Relaxed structures: Zr2NO

In Zr2NO, every Zr atom was replaced by Ti, Sn or Hf. Each began in the structure of Zr2NO, and the atoms and the lattice relaxed within its symmetry.

Ti2NO (R-3m), relaxed in PBEsol (VASP):
{"group": "R-3m", "cell": {"a": 2.987, "c": 14.761}, "sites": [["N", "3a", 0, 0, 0], ["O", "3b", 0, 0, 0.5], ["Ti", "6c", 0, 0, 0.2589]]}

Hf2NO (R-3m), unstable to distortion according to a learned potential, relaxed in PBEsol (VASP):
{"group": "R-3m", "cell": {"a": 3.194, "c": 15.439}, "sites": [["Hf", "6c", 0, 0, 0.2558], ["N", "3a", 0, 0, 0], ["O", "3b", 0, 0, 0.5]]}

Ti2NO (R-3m), held on the lattice of Zr2NO, relaxed in PBEsol (VASP):
{"group": "R-3m", "cell": {"a": 3.223, "c": 15.791}, "sites": [["N", "3a", 0, 0, 0], ["O", "3b", 0, 0, 0.5], ["Ti", "6c", 0, 0, 0.264]]}
